Relaxed structures: CdMnSeTe

In CdMnSeTe, every Cd atom was replaced by Zn or Hg. Each began in the structure of CdMnSeTe, and the atoms and the lattice relaxed within its symmetry.

ZnMnSeTe (R-3m), held on the lattice of CdMnSeTe, spin-polarized, relaxed in LDA (VASP):
{"group": "R-3m", "cell": {"a": 3.697, "c": 42.252}, "sites": [["Mn", "3a", 0, 0, 0], ["Mn", "3b", 0, 0, 0.5], ["Se", "6c", 0, 0, 0.3707], ["Te", "6c", 0, 0, 0.1287], ["Zn", "6c", 0, 0, 0.2592]]}
